Relaxed structures: ZrGe

Biaxial strain was applied to ZrGe in the (001) plane. Positive strain is tensile. The atoms and the rest of the lattice relaxed, so that the only stress is the imposed one.

ZrGe (Pnma), -0.75% biaxial strain in the (001) plane, relaxed in r2SCAN (VASP):
{"group": "Pnma", "cell": {"a": 7.047, "b": 3.885, "c": 5.433}, "sites": [["Ge", "4c", 0.0484, 0.25, 0.6511], ["Zr", "4c", 0.1752, 0.25, 0.1295]]}

ZrGe (Pnma), -0.75% biaxial strain in the (001) plane, relaxed in PBEsol (GPAW):
{"group": "Pnma", "cell": {"a": 6.965, "b": 3.861, "c": 5.388}, "sites": [["Ge", "4c", 0.048, 0.25, 0.6518], ["Zr", "4c", 0.1753, 0.25, 0.1299]]}

ZrGe (Pnma), -1.5% biaxial strain in the (001) plane, relaxed in r2SCAN (VASP):
{"group": "Pnma", "cell": {"a": 6.993, "b": 3.855, "c": 5.456}, "sites": [["Ge", "4c", 0.0488, 0.25, 0.6499], ["Zr", "4c", 0.1738, 0.25, 0.1279]]}

ZrGe (Pnma), -1.5% biaxial strain in the (001) plane, relaxed in PBEsol (GPAW):
{"group": "Pnma", "cell": {"a": 6.912, "b": 3.832, "c": 5.412}, "sites": [["Ge", "4c", 0.0483, 0.25, 0.6507], ["Zr", "4c", 0.1739, 0.25, 0.1283]]}

ZrGe (Pnma), -2.25% biaxial strain in the (001) plane, relaxed in r2SCAN (VASP):
{"group": "Pnma", "cell": {"a": 6.94, "b": 3.826, "c": 5.48}, "sites": [["Ge", "4c", 0.049, 0.25, 0.6489], ["Zr", "4c", 0.1726, 0.25, 0.1263]]}

ZrGe (Pnma), -2.25% biaxial strain in the (001) plane, relaxed in PBEsol (GPAW):
{"group": "Pnma", "cell": {"a": 6.86, "b": 3.803, "c": 5.435}, "sites": [["Ge", "4c", 0.0487, 0.25, 0.6497], ["Zr", "4c", 0.1725, 0.25, 0.1268]]}

ZrGe (Pnma), -2.25% biaxial strain in the (001) plane, other dimensions held, relaxed in r2SCAN (VASP):
{"group": "Pnma", "cell": {"a": 6.94, "b": 3.826, "c": 5.41}, "sites": [["Ge", "4c", 0.0485, 0.25, 0.6492], ["Zr", "4c", 0.1736, 0.25, 0.1273]]}

ZrGe (Pnma), -2.25% biaxial strain in the (001) plane, other dimensions held, relaxed in PBEsol (GPAW):
{"group": "Pnma", "cell": {"a": 6.86, "b": 3.803, "c": 5.365}, "sites": [["Ge", "4c", 0.0482, 0.25, 0.6501], ["Zr", "4c", 0.1737, 0.25, 0.1279]]}
